Monoclinic V2SnPt2S10 from first principles

V2SnPt2S10 was built from V2SnPt2Se10 (Cm; itself made from PtSe2 by substitution) by replacing Se by S.

The geometry is from rVV10 (420 eV cutoff) under symmetry constraints. Values from r2SCAN+D3(BJ) follow a separate relaxation.

Computing times, on virtual CPUs of a shared AMD EPYC server
Method | k-points | One run
rVV10 | 8×4×8 | 3.9 min on 2 CPUs
r2SCAN+D3(BJ) | 8×4×8 | 89 s on 6 CPUs
HSE06+D3(BJ) | 5×2×5 | 2.9 min on 6 CPUs
PBEsol+DMFT (w2dynamics) | 10×4×10 | not given
One run is the wall time to compute the 15-atom cell from scratch, at fixed geometry with those k-points, plus any analysis of its bands, orbitals and charges, which differs between methods. DMFT's k-points and times are for primitive cells, which can have fewer atoms, and one run covers its bands and all the iterations of its loop.

The formation energy's elemental references include the S8 molecule. The density of states is a broadened average over interpolated bands, and can be 20% or more from the value at the Fermi level itself. The spins were started parallel, and another order may lie lower. The geometry comes from the rVV10 functional, which tends to make lattice constants too large, by up to about 3%.

The crystal is monoclinic (Cm). Its primitive cell in POSCAR format:
V2SnPt2S10
1.0
0 3.5337 0
-2.4234 0 7.787
10.7949 -1.7669 -0.0233
V S Sn Pt
2 10 1 2
Direct
0.006 0.9814 0.0121
0.5888 0.8097 0.1776
0.3193 0.614 0.6387
0.8914 0.9839 0.7828
0.7091 0.8466 0.4182
0.2912 0.1927 0.5824
0.1158 0.0226 0.2315
0.6874 0.3734 0.3749
0.5169 0.1979 0.0337
0.0755 0.5925 0.151
0.9155 0.4048 0.8311
0.4782 0.7711 0.9564
0.1975 0.6126 0.395
0.4045 0.1944 0.809
0.8028 0.4023 0.6056

Formation energy (eV/atom): rVV10 gives −0.648, r2SCAN+D3(BJ) gives −0.739
Spin moment per atom (μB): rVV10 gives 0.14, r2SCAN+D3(BJ) gives 0.14
Volume per atom (Å³): rVV10 gives 19.79, r2SCAN+D3(BJ) gives 19.24
Density of states within 0.4 eV of E_F (states/eV per atom): rVV10 gives 0.40, r2SCAN+D3(BJ) gives 0.30

It has no band gap in rVV10, and the states at the Fermi level are mainly V d and S p. Dynamical mean-field theory (PBEsol+DMFT in w2dynamics; U = 4.9 eV and J = 0.64 eV on V d; a static U of 3 eV on S p) describes the paramagnet at 600 K. Such results depend on U and J, and some true Mott insulators stay metals. The paramagnet is a metal whose quasiparticles are damped, so its mass enhancement is rough. It has a mass enhancement of 1.7 and unscreened d moments of up to 1.0 μB.